Relaxed structures: Mn3S4

Biaxial strain was applied to Mn3S4 in the (111) plane. Positive strain is tensile. The atoms and the rest of the lattice relaxed, so that the only stress is the imposed one.

Mn3S4 (Fd-3m), spin-polarized, relaxed in PBE (VASP):
{"group": "Fd-3m", "origin": 2, "cell": {"a": 9.973}, "sites": [["Mn", "8b", 0.125, 0.125, 0.625], ["Mn", "16c", 0, 0, 0], ["S", "32e", 0.0086, 0.0086, 0.2414]]}

Mn3S4 (Fd-3m), +1.2% biaxial strain in the (111) plane, spin-polarized, relaxed in PBE (VASP):
{"group": "R-3m", "cell": {"a": 7.141, "c": 17.156}, "sites": [["Mn", "3a", 0, 0, 0], ["Mn", "6c", 0, 0, 0.3768], ["Mn", "9d", 0, 0.5, 0.5], ["S", "6c", 0, 0, 0.2417], ["S", "18h", 0.0238, 0.5119, 0.7531]]}

Mn3S4 (Fd-3m), +2.4% biaxial strain in the (111) plane, spin-polarized, relaxed in PBE (VASP):
{"group": "R-3m", "cell": {"a": 7.226, "c": 17.025}, "sites": [["Mn", "3a", 0, 0, 0], ["Mn", "6c", 0, 0, 0.3787], ["Mn", "9d", 0, 0.5, 0.5], ["S", "6c", 0, 0, 0.2422], ["S", "18h", 0.0248, 0.5124, 0.7534]]}

Mn3S4 (Fd-3m), +3.6% biaxial strain in the (111) plane, spin-polarized, relaxed in PBE (VASP):
{"group": "R-3m", "cell": {"a": 7.311, "c": 16.893}, "sites": [["Mn", "3a", 0, 0, 0], ["Mn", "6c", 0, 0, 0.3805], ["Mn", "9d", 0, 0.5, 0.5], ["S", "6c", 0, 0, 0.2425], ["S", "18h", 0.0257, 0.5129, 0.7538]]}

Mn3S4 (Fd-3m), +3.6% biaxial strain in the (111) plane, other dimensions held, spin-polarized, relaxed in PBE (VASP):
{"group": "R-3m", "cell": {"a": 7.311, "c": 17.285}, "sites": [["Mn", "3a", 0, 0, 0], ["Mn", "6c", 0, 0, 0.3782], ["Mn", "9d", 0, 0.5, 0.5], ["S", "6c", 0, 0, 0.2415], ["S", "18h", 0.0264, 0.5132, 0.7537]]}
